Computed properties of CuPd2In3 (P4/mmm)

CuPd2In3 was derived from RhPd2In3 (P4/mmm) by replacing Rh by Cu.

r2SCAN: meta-GGA DFT (our DFT code), gave the structure
HSE06: hybrid DFT (our DFT code), relaxed for itself

Computing times, on virtual CPUs of a shared AMD EPYC server
Method | k-points | One run
r2SCAN (our DFT code) | 11×11×4 | 47 s on 1 CPU
r2SCAN+SOC (our DFT code) | 11×11×4 | 82 s on 4 CPUs
HSE06 (our DFT code) | 9×9×3 | 39 s on 4 CPUs
HSEsol+SOC (our DFT code) | 9×9×3 | 1.8 min on 12 CPUs
One run is the wall time to compute the 6-atom cell from scratch, at fixed geometry with those k-points, plus any analysis of its bands, orbitals and charges, which differs between methods.

The plasma energy is the unscreened one, from the bands' slopes on the Fermi surface, which was sampled on a fine grid of its own, and not on the k-mesh. It is not the plasmon's energy, which is shifted by transitions between bands. Among metals that have been measured, Drude fits to optical data mostly come within 10% of such values for simple and noble metals. They are up to about 40% lower for transition metals and their compounds, and lower still for strongly correlated ones. The mean over directions is a root mean square. The product ρλ of resistivity and mean free path follows from the Fermi surface alone, which was sampled on a fine grid of its own, and not on the k-mesh. It assumes one mean free path λ for all electrons, and gives neither ρ nor λ by itself. The smaller it is, the less resistivity a thin film's or wire's surfaces add. As a guide to real films it is rough: among metals that have been measured, fits to resistivity against thickness match it for some, and are larger for most, at times tenfold. The mean over directions is a harmonic one. HSE06 tends to make a metal's bands too wide and its moments too large, so a GGA is often nearer to measurement.

The crystal is tetragonal (P4/mmm). Its primitive cell in POSCAR format:
CuPd2In3
1.0
3.311 0 0
0 3.311 0
0 0 9.4194
Cu Pd In
1 2 3
Direct
0 0 0
0 0 0.3291
0 0 0.6709
0.5 0.5 0.5
0.5 0.5 0.1628
0.5 0.5 0.8372

At 0 K, PBEsol in our DFT code finds an imaginary vibration in a supercell of 192 atoms, which may only come from too few k-points, though PBEsol in the program VASP finds no imaginary vibration at the zone centre.

Property | Method and value
Formation energy (eV/atom) | r2SCAN gives −0.355, HSE06 gives −0.484
Volume per atom (Å³) | r2SCAN gives 17.21, HSE06 gives 17.37
Drude plasma energy (mean over directions), in eV | r2SCAN gives 6.71
Resistivity times mean free path, ρλ (mean over directions), in 10⁻¹⁶ Ω m² | r2SCAN gives 11.6

It has no band gap in r2SCAN. It has none in HSE06 or HSEsol+SOC either.